Relaxed structures: W4SeS7

One point defect at a time was put into W4SeS7: S vacancy (site 3 of 7); S vacancy (site 5 of 7). The perfect cell has 24 atoms. Its lattice was held, and the atoms relaxed.

A neutral S vacancy (site 3 of 7) in W4SeS7 (Cm), 24-atom cell, relaxed in r2SCAN+D3(BJ) (VASP):
23
Lattice="3.1847 5.5133 -0.0008 3.1847 -5.5133 0.0008 -1.5923 -2.7548 -12.5035" pbc="T T T"
S 0.009 -1.833 -10.958
S 3.177 -1.833 -10.958
S 1.593 0.908 -10.96
W 1.593 -6.386 -9.406
W 0.04 -3.7 -9.409
W 3.145 -3.7 -9.409
W 1.593 -0.919 -9.409
S -0.027 -1.856 -7.868
S 3.212 -1.856 -7.868
S 1.593 0.953 -7.867
S 1.593 -4.591 -7.839
Se 1.591 -0.916 -4.781
Se 4.778 -0.916 -4.781
S 3.185 -3.675 -4.616
S 3.184 1.839 -4.616
W 3.185 -1.85 -3.064
W 1.592 0.935 -3.061
W 4.777 0.935 -3.061
W 3.184 3.663 -3.062
S 3.184 -3.673 -1.496
S 1.594 -0.916 -1.525
S 4.775 -0.916 -1.525
S 3.184 1.837 -1.498

A neutral S vacancy (site 3 of 7) in W4SeS7 (Cm), 24-atom cell, relaxed in PBE+D3(BJ) (VASP):
23
Lattice="3.1692 5.4861 -0.0007 3.1692 -5.4861 0.0007 -1.5846 -2.7415 -12.2338" pbc="T T T"
S 0.008 -1.824 -10.766
S 3.162 -1.824 -10.766
S 1.585 0.904 -10.769
W 1.585 -6.351 -9.201
W 0.043 -3.683 -9.206
W 3.128 -3.683 -9.205
W 1.585 -0.913 -9.204
S -0.027 -1.849 -7.653
S 3.198 -1.849 -7.653
S 1.585 0.951 -7.651
S 1.585 -4.568 -7.616
Se 1.583 -0.912 -4.739
Se 4.754 -0.912 -4.737
S 3.169 -3.657 -4.569
S 3.169 1.83 -4.569
W 3.169 -1.841 -3
W 1.584 0.929 -2.999
W 4.754 0.929 -2.999
W 3.169 3.646 -2.998
S 3.169 -3.655 -1.421
S 1.587 -0.912 -1.448
S 4.751 -0.912 -1.447
S 3.169 1.828 -1.422

A neutral S vacancy (site 5 of 7) in W4SeS7 (Cm), 24-atom cell, relaxed in r2SCAN+D3(BJ) (VASP):
23
Lattice="3.1847 5.5133 -0.0008 3.1847 -5.5133 0.0008 -1.5923 -2.7548 -12.5035" pbc="T T T"
S 1.593 -4.595 -10.971
S -0.003 -1.833 -10.971
S 3.188 -1.834 -10.971
S 1.592 0.921 -10.973
W 1.592 -6.429 -9.41
W 0 -3.674 -9.416
W 3.185 -3.674 -9.416
W 1.593 -0.915 -9.415
S 1.592 -4.588 -7.857
S 0.001 -1.838 -7.859
S 3.184 -1.838 -7.859
S 1.593 0.924 -7.859
Se 1.613 -0.905 -4.764
Se 4.756 -0.905 -4.764
S 3.185 -3.679 -4.639
S 3.184 1.809 -4.6
W 3.185 -1.907 -3.068
W 1.549 0.96 -3.067
W 4.82 0.96 -3.067
W 3.185 3.661 -3.059
S 1.587 -0.922 -1.535
S 4.782 -0.922 -1.535
S 3.185 1.844 -1.505

A neutral S vacancy (site 5 of 7) in W4SeS7 (Cm), 24-atom cell, relaxed in PBE+D3(BJ) (VASP):
23
Lattice="3.1692 5.4861 -0.0007 3.1692 -5.4861 0.0007 -1.5846 -2.7415 -12.2338" pbc="T T T"
S 1.585 -4.574 -10.777
S -0.003 -1.824 -10.775
S 3.173 -1.824 -10.775
S 1.585 0.916 -10.778
W 1.585 -6.397 -9.201
W 0 -3.656 -9.208
W 3.17 -3.656 -9.207
W 1.585 -0.911 -9.206
S 1.585 -4.564 -7.633
S 0.002 -1.83 -7.636
S 3.168 -1.83 -7.636
S 1.585 0.921 -7.636
Se 1.605 -0.9 -4.716
Se 4.732 -0.901 -4.716
S 3.169 -3.661 -4.593
S 3.169 1.799 -4.548
W 3.169 -1.899 -3.001
W 1.54 0.955 -3.002
W 4.798 0.955 -3.002
W 3.169 3.644 -2.991
S 1.58 -0.917 -1.456
S 4.757 -0.917 -1.456
S 3.169 1.833 -1.428
